Crystal record: TaNiCu2 (P4mm)

TaNiCu2 was modelled from MoNiCu2 (P4mm) by replacing Mo by Ta.

How was it computed?
Our DFT code relaxed the cell in r2SCAN, with our DFT code's soft PAW datasets, plane waves to 500 eV, Gaussian smearing of 0.1 eV. A copy was also relaxed with the hybrid HSE06 (our DFT code) and PBEsol (our DFT code).

Computing times, on virtual CPUs of a shared Intel Xeon server
Method | k-points | One run
r2SCAN (our DFT code) | 14×14×5 | 1.7 min on 1 CPU
PBEsol (our DFT code) | 14×14×5 | 71 s on 1 CPU
r2SCAN+rVV10 (our DFT code) | 14×14×5 | 62 s on 1 CPU
r2SCAN-L (VASP) | 14×14×5 | not given
HISS (our DFT code) | 11×11×4 | 2.1 min on 2 CPUs
HSE06 (our DFT code) | 11×11×4 | 2.7 min on 2 CPUs
RPA@r2SCAN (VASP) | n/a | not given
One run is the wall time to compute the 4-atom cell from scratch, at fixed geometry with those k-points, plus any analysis of its bands, orbitals and charges, which differs between methods. The RPA's time for a cell covers about twenty starts of its program, on the primitive cell and several k-meshes, which count as one run.

A machine-learned potential finds that this structure, once disturbed, distorts and gains at least 12 meV per atom. The properties listed below are for a state with no moment on Ni. HSE06 tends to make a metal's bands too wide and its moments too large, so a GGA is often nearer to measurement. The density of states is a broadened average over interpolated bands, and can be 20% or more from the value at the Fermi level itself.

What does the calculation predict?
Property | r2SCAN | HSE06 | PBEsol
Formation energy (eV/atom) | 0.008 | 0.061 | −0.017
Volume per atom (Å³) | 12.79 | 13.06 | 12.64
Bulk modulus (GPa) | n/a | 164 | 193
Density of states at E_F (states/eV per atom) | 0.51 | 0.43 | 0.53
Shear modulus (GPa) | n/a | 42 | 55
Debye temperature from elasticity (K) | n/a | 271 | 309

It has no band gap in r2SCAN, and the states at the Fermi level are mainly Ta d and Ni d. It has none in HISS or HSE06 either.

What is known of its stability?
At 0 K, r2SCAN finds no imaginary vibration at the zone centre. The RPA's numerical error is about 5 meV per atom in a crystal with a clear gap and 15 in one without, or at times three times that, so it doesn't resolve smaller differences. Its formation energies count from magnetic elements whose own energies can be 0.1 to 0.2 eV per atom off. In RPA@r2SCAN (VASP), at the r2SCAN geometry, this crystal's formation energy from the elements is 0.005 eV/atom.

Where are the atoms?
The crystal is tetragonal (P4mm). Its primitive cell in POSCAR format:
TaNiCu2
1.0
2.7838 0 0
0 2.7838 0
0 0 6.6033
Ni Cu Ta
1 2 1
Direct
0.5 0.5 0.2652
0 0 0.4863
0.5 0.5 0.7092
0 0 0.0003